Cubic TiCu2Si from first principles

This crystal was built from TiCu2Ga (F-43m) by replacing Ga by Si.

r2SCAN: meta-GGA DFT (our DFT code), gave the structure
PBEsol: plane-wave DFT (our DFT code), relaxed for itself

Computing times, on virtual CPUs of a shared Intel Xeon server
Method | k-points | One run
r2SCAN (our DFT code) | 10×10×10 | 30 s on 1 CPU
PBEsol (our DFT code) | 10×10×10 | 16 s on 1 CPU
LAK (VASP) | 10×10×10 | not given
HISS (our DFT code) | 8×8×8 | 71 s on 2 CPUs
HSE06 (our DFT code) | 8×8×8 | 55 s on 2 CPUs
One run is the wall time to compute the 4-atom cell from scratch, at fixed geometry with those k-points, plus any analysis of its bands, orbitals and charges, which differs between methods.

The plasma energy is the unscreened one, from the bands' slopes on the Fermi surface, which was sampled on a fine grid of its own, and not on the k-mesh. It is not the plasmon's energy, which is shifted by transitions between bands. Among metals that have been measured, Drude fits to optical data mostly come within 10% of such values for simple and noble metals. They are up to about 40% lower for transition metals and their compounds, and lower still for strongly correlated ones. The resistivity is only the part that phonons cause in a perfect, ordered crystal, by the Boltzmann equation with harmonic phonons and no thermal expansion. In tests, half of 74 compounds measured 1.1 to 2 times r2SCAN's value, or 1.2 to 2.1 times PBEsol's, in part from their defects. A quarter measured more, carbides often several times as much, and a few about a third less than was computed.

Property | r2SCAN | PBEsol
Formation energy (eV/atom) | −0.183 | −0.234
Volume per atom (Å³) | 12.94 | 12.76
Resistivity from phonons at 300 K (mean over directions), in μΩ cm | n/a | 49.6
Drude plasma energy (mean over directions), in eV | 3.98 | 3.81

It has no band gap in r2SCAN, and the states at the Fermi level are mainly Ti d. It has none in HISS or HSE06 either.

At 0 K, r2SCAN finds an imaginary vibration in a supercell of 256 atoms, which may only come from too few k-points, though PBEsol finds no imaginary vibration in a supercell of 256 atoms.

The crystal is cubic (F-43m). Its primitive cell in extended XYZ format, in Å:
4
Lattice="0 2.958 2.958 2.958 0 2.958 2.958 2.958 0" pbc="T T T"
Ti 2.958 2.958 2.958
Cu 0 0 0
Cu 4.437 4.437 4.437
Si 1.479 1.479 1.479